Relaxed structures: Mg2Ge2PAs3

In Mg2Ge2PAs3, a fraction x of the As atoms was replaced by Sb. Every composition used one cell of 8 atoms with 3 of these sites, and the atoms and the lattice relaxed.

Mg2Ge2PAs3 (C2), relaxed in HSE06 (VASP):
{"group": "C2", "cell": {"a": 12.413, "b": 5.921, "c": 5.88, "beta": 117.79}, "sites": [["As", "2a", 0, 0.7136, 0], ["As", "4c", 0.2499, 0.2401, 0.2732], ["Ge", "4c", 0.1234, 0.4869, 0.3786], ["Mg", "4c", 0.121, 0.999, 0.8637], ["P", "2b", 0, 0.2733, 0.5]]}

Mg2Ge2PAs3 (C2), relaxed in PBEsol+D3 (SIESTA):
{"group": "C2", "cell": {"a": 12.369, "b": 5.936, "c": 5.882, "beta": 117.85}, "sites": [["As", "2a", 0, 0.7163, 0], ["As", "4c", 0.2498, 0.2396, 0.2694], ["Ge", "4c", 0.1236, 0.4867, 0.3792], ["Mg", "4c", 0.1203, 0.9994, 0.8622], ["P", "2b", 0, 0.2711, 0.5]]}

Mg2Ge2PSbAs2 (C2), relaxed in PBEsol+D3 (SIESTA):
{"group": "C2", "cell": {"a": 12.503, "b": 6.021, "c": 6.051, "beta": 117.32}, "sites": [["As", "4c", 0.2495, 0.735, 0.7247], ["Ge", "4c", 0.1257, 0.475, 0.3905], ["Mg", "4c", 0.1308, 0.0162, 0.8573], ["P", "2b", 0, 0.2635, 0.5], ["Sb", "2a", 0, 0.723, 0]]}

Mg2Ge2PSb2As (C2), relaxed in PBEsol (VASP):
{"group": "C2", "cell": {"a": 12.883, "b": 6.235, "c": 6.018, "beta": 117.33}, "sites": [["As", "2a", 0, 0.704, 0], ["Ge", "4c", 0.118, 0.4859, 0.3747], ["Mg", "4c", 0.1009, 0, 0.8444], ["P", "2b", 0, 0.281, 0.5], ["Sb", "4c", 0.2495, 0.7411, 0.7438]]}

Mg2Ge2PSb2As (C2), relaxed in r2SCAN (VASP):
{"group": "C2", "cell": {"a": 12.981, "b": 6.211, "c": 6.035, "beta": 117.24}, "sites": [["As", "2a", 0, 0.7061, 0], ["Ge", "4c", 0.1169, 0.4861, 0.3735], ["Mg", "4c", 0.1035, 0.9996, 0.8469], ["P", "2b", 0, 0.2793, 0.5], ["Sb", "4c", 0.2497, 0.7411, 0.7415]]}

Mg2Ge2PSb2As (C2), relaxed in PBEsol+D3 (SIESTA):
{"group": "C2", "cell": {"a": 12.84, "b": 6.234, "c": 6.027, "beta": 117.46}, "sites": [["As", "2a", 0, 0.7057, 0], ["Ge", "4c", 0.1189, 0.486, 0.3755], ["Mg", "4c", 0.0999, 0.9998, 0.8423], ["P", "2b", 0, 0.2804, 0.5], ["Sb", "4c", 0.2498, 0.7406, 0.7465]]}

Mg2Ge2PSb3 (C2), relaxed in HSE06 (VASP):
{"group": "C2", "cell": {"a": 13.134, "b": 6.304, "c": 6.184, "beta": 116.66}, "sites": [["Ge", "4c", 0.1201, 0.4742, 0.3877], ["Mg", "4c", 0.1127, 0.0156, 0.8426], ["P", "2b", 0, 0.2733, 0.5], ["Sb", "2a", 0, 0.7095, 0], ["Sb", "4c", 0.2487, 0.7382, 0.7347]]}

Mg2Ge2PSb3 (C2), relaxed in PBEsol+D3 (SIESTA):
{"group": "C2", "cell": {"a": 12.986, "b": 6.327, "c": 6.188, "beta": 116.76}, "sites": [["Ge", "4c", 0.1214, 0.4733, 0.3882], ["Mg", "4c", 0.1103, 0.0176, 0.8406], ["P", "2b", 0, 0.2728, 0.5], ["Sb", "2a", 0, 0.7091, 0], ["Sb", "4c", 0.2475, 0.7376, 0.7381]]}
